Magnetic moments of Dy5Eu5Ge6 (Amm2)

The starting structure is that of Y5Sc5Si6 (Amm2), with Y replaced by Eu, Si replaced by Ge, and Sc replaced by Dy.

VASP relaxed the atoms and the lattice in PBE+U, with PBE PAW potentials (Ge_d, Eu, Dy_3), a 520 eV cutoff, Gaussian smearing of 0.1 eV, U = 6 eV on Eu f and 4×4×4 k-points along the computed cell's own vectors. The spins are collinear and spin–orbit coupling is left out, so no moment has an orbital part. An atom's moment is the part within a sphere round it, so the atoms' moments needn't add up to the cell's. In a test, a search of spin orders like the one below ended with antiparallel spins for three in four known antiferromagnets, and with parallel ones for seven in eight ferromagnets.

Computing times, on virtual CPUs of a shared Intel Xeon server
Method | k-points | Work | Runs | Total CPU time
PBE+U (VASP) | 4×4×4 | 1 cell of 16 atoms, relaxed | 5 | 53 h
A total includes any relaxation, mostly from another method's geometry, and further runs for band edges, spin states, other properties or references, whose cells and meshes can differ.

The 4f electrons of Dy are frozen in the core, as in Dy³⁺, so no computed moment includes theirs. By Hund's rules the free ion has 10 μB, from spin and orbit together, and a crystal's field can lower that. The PBE+U formation energy is against the pure elements, each relaxed by the same method, and has no fitted corrections. In a test on known compounds, such values lay typically 0.05 eV per atom from measured enthalpies, and over 0.18 in one case of ten. It doesn't show whether the crystal is stable against other compounds.

The crystal is orthorhombic, Amm2 (No. 38), with a = 6.801 Å, b = 15.047 Å, c = 8.805 Å. These and the sites are of the conventional cell, and the computed one has 16 atoms.

Element | Site | Position | Spin moment in PBE+U, without the 4f electrons of Dy (μB)
Ge | 2b | 1/2, 0, 0.4097 | −0.03
Ge | 4e | 1/2, 0.3078, 0.2966 | −0.03
Ge | 2a | 0, 0, 0.5952 | −0.02
Ge | 4d | 0, 0.2032, 0.2022 | −0.04
Eu | 4e | 1/2, 0.1257, 0.1271 | 6.77
Eu | 2a | 0, 0, 0.2488 | 6.77
Eu | 4d | 0, 0.3780, 0.3761 | 6.76
Dy | 8f | 0.2478, 0.3331, 0.0012 | −0.01
Dy | 2b | 1/2, 0, 0.7374 | 0.09

Property | Method and value
Net spin moment of the 16-atom cell, without the 4f electrons of Dy | PBE+U gives 36.45 μB
Formation energy | PBE+U gives −0.638 eV/atom
Volume | PBE+U gives 28.16 Å³ per atom

In PBE+U the state given has parallel spins, and no gap or one of under 0.1 eV. Its spins started with sizes of 7 μB on Eu. The crystal was first relaxed from a start with parallel spins, and two other patterns of signs were then tried at that geometry. The first state is the one given. The nearest other had antiparallel spins that don't cancel, with a net moment of 22.33 μB for this cell, and lay 19 meV per atom of Eu above it. An order that wasn't tried may lie lower. The relaxation kept the symmetry of the atoms and their starting spins. Any distortions of under 0.02 Å were then averaged out.